Relaxed structures: Ni6Ge2P

Films of Ni6Ge2P with (10-10) faces were cut to different thicknesses. Each has the bulk's composition, and bare surfaces. Indices refer to the conventional cell of the ordered crystal (P-62m). The in-plane lattice was held at the bulk's, and all atoms relaxed.

Ni6Ge2P (P-62m), relaxed in PBEsol:
{"group": "P-62m", "cell": {"a": 6.113, "c": 3.153}, "sites": [["Ge", "2c", "1/3", "2/3", 0], ["Ni", "3f", 0, 0.7471, 0], ["Ni", "3g", 0, 0.3839, 0.5], ["P", "1b", 0, 0, 0.5]]}

The (10-10) surface of Ni6Ge2P (P-62m), 5.3 Å film, relaxed in PBEsol:
9
Lattice="6.1126 0 0 0 3.1532 0 0 0 17.0648" pbc="T T F"
Ge 0.02 0 6.684
Ni 1.779 1.577 6.701
Ni 3.836 0 7.193
Ni 1.553 0 8.532
P 3.13 1.577 8.532
Ni 5.442 1.577 8.532
Ni 3.836 0 9.871
Ge 0.02 0 10.381
Ni 1.779 1.577 10.364

The (10-10) surface of Ni6Ge2P (P-62m), 10.6 Å film, relaxed in PBEsol:
18
Lattice="6.1126 0 0 0 3.1532 0 0 0 22.3576" pbc="T T F"
Ge 0.015 0 6.665
Ni 1.756 1.577 6.717
Ni 3.825 0 7.205
P 3.097 1.577 8.511
Ni 5.422 1.577 8.476
Ni 1.538 0 8.581
Ni 3.838 0 9.886
Ge 0.001 0 10.277
Ni 1.901 1.577 10.581
Ni 4.958 1.577 11.776
Ge 3.058 0 12.081
Ni 0.781 0 12.471
Ni 4.595 0 13.776
P 0.041 1.577 13.846
Ni 2.366 1.577 13.881
Ni 0.769 0 15.153
Ni 4.813 1.577 15.64
Ge 3.071 0 15.692

The (10-10) surface of Ni6Ge2P (P-62m), 15.9 Å film, relaxed in PBEsol:
27
Lattice="6.1126 0 0 0 3.1532 0 0 0 27.6504" pbc="T T F"
Ge 0.016 0 6.662
Ni 1.757 1.577 6.717
Ni 3.83 0 7.206
P 3.096 1.577 8.503
Ni 5.423 1.577 8.478
Ni 1.539 0 8.588
Ni 3.834 0 9.88
Ge 6.106 0 10.276
Ni 1.89 1.577 10.592
Ni 4.948 1.577 11.802
Ge 3.061 0 12.062
Ni 0.773 0 12.48
Ni 4.571 0 13.825
P 0.005 1.577 13.825
Ni 2.345 1.577 13.825
Ni 0.773 0 15.17
Ge 3.061 0 15.589
Ni 4.948 1.577 15.849
Ni 1.89 1.577 17.059
Ge 6.106 0 17.374
Ni 3.834 0 17.77
Ni 1.539 0 19.062
P 3.096 1.577 19.147
Ni 5.423 1.577 19.172
Ni 3.83 0 20.444
Ni 1.757 1.577 20.933
Ge 0.016 0 20.988

The (10-10) surface of Ni6Ge2P (P-62m), 21.2 Å film, relaxed in PBEsol:
36
Lattice="6.1126 0 0 0 3.1532 0 0 0 32.9432" pbc="T T F"
Ge 0.019 0 6.659
Ni 1.761 1.577 6.716
Ni 3.835 0 7.205
P 3.098 1.577 8.499
Ni 5.425 1.577 8.478
Ni 1.542 0 8.589
Ni 3.833 0 9.879
Ge 6.106 0 10.273
Ni 1.888 1.577 10.594
Ni 4.949 1.577 11.804
Ge 3.063 0 12.058
Ni 0.774 0 12.48
Ni 4.567 0 13.832
P 0.001 1.577 13.816
Ni 2.344 1.577 13.827
Ni 0.766 0 15.163
Ge 3.05 0 15.589
Ni 4.935 1.577 15.857
Ni 1.878 1.577 17.086
Ge 6.106 0 17.354
Ni 3.822 0 17.78
Ni 1.511 0 19.111
P 3.057 1.577 19.127
Ni 5.401 1.577 19.117
Ni 3.831 0 20.463
Ge 0.006 0 20.885
Ni 1.893 1.577 21.139
Ni 4.944 1.577 22.349
Ge 3.05 0 22.67
Ni 0.777 0 23.065
Ni 4.599 0 24.354
P 0.042 1.577 24.444
Ni 2.369 1.577 24.465
Ni 0.778 0 25.738
Ni 4.817 1.577 26.228
Ge 3.076 0 26.284
